Relaxed structures: InBiS2

In InBiS2, every S atom was replaced by O or Te. Each began in the structure of InBiS2, and the atoms and the lattice relaxed within its symmetry.

InBiS2 (C2/m), relaxed in LDA (SIESTA):
{"group": "C2/m", "cell": {"a": 16.93, "b": 3.733, "c": 6.417, "beta": 97.16}, "sites": [["Bi", "4i", 0.2498, 0, 0.7231], ["In", "2a", 0, 0, 0], ["In", "2d", 0, 0.5, 0.5], ["S", "4i", 0.0857, 0.5, 0.1957], ["S", "4i", 0.0869, 0, 0.6924]]}

InBiO2 (C2/m), relaxed in PBEsol (our DFT code):
{"group": "C2/m", "cell": {"a": 5.81, "b": 3.331, "c": 7.164, "beta": 105.7}, "sites": [["Bi", "2d", 0, 0.5, 0.5], ["In", "2a", 0, 0, 0], ["O", "4i", 0.1146, 0.5, 0.8435]]}

InBiO2 (C2/m), relaxed in r2SCAN (our DFT code):
{"group": "C2/m", "cell": {"a": 5.827, "b": 3.338, "c": 7.175, "beta": 105.74}, "sites": [["Bi", "2d", 0, 0.5, 0.5], ["In", "2a", 0, 0, 0], ["O", "4i", 0.115, 0.5, 0.8446]]}

InBiO2 (C2/m), relaxed in HSE06 (our DFT code):
{"group": "C2/m", "cell": {"a": 5.833, "b": 3.321, "c": 7.158, "beta": 105.83}, "sites": [["Bi", "2d", 0, 0.5, 0.5], ["In", "2a", 0, 0, 0], ["O", "4i", 0.1149, 0.5, 0.8446]]}

InBiTe2 (C2/m), unstable to distortion according to a learned potential, relaxed in r2SCAN (our DFT code):
{"group": "C2/m", "cell": {"a": 18.796, "b": 4.362, "c": 7.44, "beta": 91.7}, "sites": [["Bi", "4i", 0.248, 0, 0.6472], ["In", "2a", 0, 0, 0], ["In", "2d", 0, 0.5, 0.5], ["Te", "4i", 0.0855, 0.5, 0.177], ["Te", "4i", 0.089, 0, 0.6664]]}

InBiTe2 (C2/m), unstable to distortion according to a learned potential, relaxed in HSE06 (our DFT code):
{"group": "C2/m", "cell": {"a": 18.708, "b": 4.349, "c": 7.446, "beta": 91.32}, "sites": [["Bi", "4i", 0.2478, 0, 0.6458], ["In", "2a", 0, 0, 0], ["In", "2d", 0, 0.5, 0.5], ["Te", "4i", 0.0846, 0.5, 0.1767], ["Te", "4i", 0.0892, 0, 0.6644]]}

InBiTe2 (C2/m), unstable to distortion according to a learned potential, relaxed in LDA (SIESTA):
{"group": "C2/m", "cell": {"a": 18.585, "b": 4.291, "c": 7.24, "beta": 93.61}, "sites": [["Bi", "4i", 0.2499, 0, 0.6522], ["In", "2a", 0, 0, 0], ["In", "2d", 0, 0.5, 0.5], ["Te", "4i", 0.0872, 0.5, 0.1808], ["Te", "4i", 0.0888, 0, 0.6732]]}
